TaWTe4 (Pmn21)

This crystal was modelled from NbWTe4 (Pmn21; itself made from WTe2 by substitution) by replacing Nb by Ta.

PBEsol: plane-wave DFT (GPAW), gave the structure

Computing times, on virtual CPUs of a shared server
Method | k-points | One run
PBEsol (GPAW) | 10×5×3 | 3.1 min on 4 CPUs
r2SCAN (VASP) | 10×5×3 | not given
One run is the wall time to compute the 12-atom cell from scratch, at fixed geometry with those k-points, plus any analysis of its bands, orbitals and charges, which differs between methods.

The density of states is a broadened average over interpolated bands, and can be 20% or more from the value at the Fermi level itself.

The crystal is orthorhombic (Pmn21). Its primitive cell in extended XYZ format, in Å:
12
Lattice="0 0 3.4938 -6.4378 0 0 0 -13.3657 0" pbc="T T T"
Ta -2.828 -0.009 1.747
Ta -3.609 -6.692 0
Te -5.383 -12.076 1.747
Te -1.055 -5.393 0
Te -4.287 -4.685 1.747
Te -2.15 -11.367 0
Te -5.301 -8.865 0
Te -1.137 -2.182 1.747
Te -4.481 -1.505 0
Te -1.957 -8.188 1.747
W -5.911 -6.88 1.747
W -0.527 -0.197 0

Property | PBEsol
Formation energy (eV/atom) | −0.250
Volume per atom (Å³) | 25.05
Density of states within 0.4 eV of E_F (states/eV per atom) | 0.37

It has no band gap in PBEsol, and the states at the Fermi level are mainly Te p, W d and Ta d. Local-orbital PBE in the program CP2K disagrees on the volume per atom, giving 27.70 Å³. The machine-learned potential PET-OMat-S has no result, as it relaxes the crystal to another structure.